Relaxed structures: CrSb

Films of CrSb with (10-10) faces were cut to different thicknesses. Each has the bulk's composition, and bare surfaces. The in-plane lattice was held at the bulk's, and all atoms relaxed.

CrSb (P63/mmc), spin-polarized, relaxed in PBEsol (VASP):
{"group": "P6_3/mmc", "cell": {"a": 3.945, "c": 5.735}, "sites": [["Cr", "2a", 0, 0, 0], ["Sb", "2d", "1/3", "2/3", 0.75]]}

The (10-10) surface of CrSb (P63/mmc), 3.4 Å film, spin-polarized, relaxed in PBEsol (VASP):
4
Lattice="3.9453 0 0 0 5.7345 0 0 0 15.2778" pbc="T T F"
Sb 0 4.301 6.631
Cr 1.973 0 7.639
Cr 1.973 2.867 7.639
Sb 0 1.434 8.647

The (10-10) surface of CrSb (P63/mmc), 6.8 Å film, spin-polarized, relaxed in PBEsol (VASP):
8
Lattice="3.9453 0 0 0 5.7345 0 0 0 18.6945" pbc="T T F"
Sb 0 4.301 6.509
Cr 1.973 2.923 7.677
Cr 1.973 5.679 7.677
Sb 0 1.434 8.7
Sb 1.973 4.301 9.994
Cr 0 0.055 11.018
Cr 0 2.812 11.018
Sb 1.973 1.434 12.185

The (10-10) surface of CrSb (P63/mmc), 10.3 Å film, spin-polarized, relaxed in PBEsol (VASP):
12
Lattice="3.9453 0 0 0 5.7345 0 0 0 22.1112" pbc="T T F"
Sb 0 4.301 6.475
Cr 1.973 2.911 7.654
Cr 1.973 5.691 7.654
Sb 0 1.434 8.758
Sb 1.973 4.301 9.939
Cr 0 0 11.056
Cr 0 2.867 11.056
Sb 1.973 1.434 12.172
Sb 0 4.301 13.353
Cr 1.973 0.044 14.458
Cr 1.973 2.824 14.458
Sb 0 1.434 15.636

The (10-10) surface of CrSb (P63/mmc), 13.7 Å film, spin-polarized, relaxed in PBEsol (VASP):
16
Lattice="3.9453 0 0 0 5.7345 0 0 0 25.5279" pbc="T T F"
Sb 0 4.301 6.5
Cr 1.973 2.915 7.678
Cr 1.973 5.687 7.678
Sb 0 1.434 8.757
Sb 1.973 4.301 9.961
Cr 0 0.009 11.062
Cr 0 2.858 11.062
Sb 1.973 1.434 12.199
Sb 0 4.301 13.329
Cr 1.973 2.876 14.466
Cr 1.973 5.726 14.466
Sb 0 1.434 15.567
Sb 1.973 4.301 16.771
Cr 0 0.048 17.85
Cr 0 2.82 17.85
Sb 1.973 1.434 19.027
